Computed properties of Ge3S2Te (I4/mmm)

This crystal was built from Pb3S2Te (I4/mmm; itself made from PbS by substitution) by replacing Pb by Ge.

How was it computed?
LDA: plane-wave DFT (our DFT code), gave the structure
MACE-MPA-0: machine-learned potential, relaxed for itself
r2SCAN+rVV10: meta-GGA DFT (our DFT code), relaxed for itself
PBE: plane-wave DFT (VASP), relaxed for itself

Computing times, on virtual CPUs of a shared Intel Xeon (Granite Rapids) server
Method | k-points | One run
LDA (our DFT code) | 11×11×11 | 2.1 min on 1 CPU
PBE (VASP) | 11×11×11 | not given
r2SCAN+rVV10 (our DFT code) | 11×11×11 | 1.7 min on 1 CPU
HSE03 (our DFT code) | 6×6×6 | 97 s on 4 CPUs
MACE-MPA-0 | n/a | under 1 s on 1 CPU
One run is the wall time to compute the 6-atom cell from scratch, at fixed geometry with those k-points, plus any analysis of its bands, orbitals and charges, which differs between methods.

A machine-learned potential finds that this structure, once disturbed, distorts and gains at least 68 meV per atom. The formation energy's elemental references include the S8 molecule.

Where are the atoms?
Tetragonal, I4/mmm (No. 139), with a = 3.913 Å, c = 16.447 Å
S 4e (0, 0, 0.1674)
Te 2b (0, 0, 1/2)
Ge 2a (0, 0, 0), 4e (0, 0, 0.3238)

What is known of its stability?
The polar vibrations of monochalcogenides of Ge, Sn or Pb are sensitive to the pseudopotential, the basis and, with a narrow gap or none, the k-mesh. Under one functional, two programs can differ on them by tens of cm⁻¹, and even on whether the cell is stable, so a difference between methods needn't come from the functional. At 0 K, LDA finds it unstable, with imaginary vibration at the zone centre (down to 119i cm⁻¹).

What does the calculation predict?
Property | Method and value
Formation energy (eV/atom) | LDA gives −0.185, MACE-MPA-0 gives −0.122, r2SCAN+rVV10 gives −0.086, PBE gives −0.098
Volume per atom (Å³) | LDA gives 20.99, MACE-MPA-0 gives 22.78, r2SCAN+rVV10 gives 21.93, PBE gives 22.78
Highest TO phonon at Γ (cm⁻¹) | LDA gives 185, MACE-MPA-0 gives 173

It has no band gap in LDA.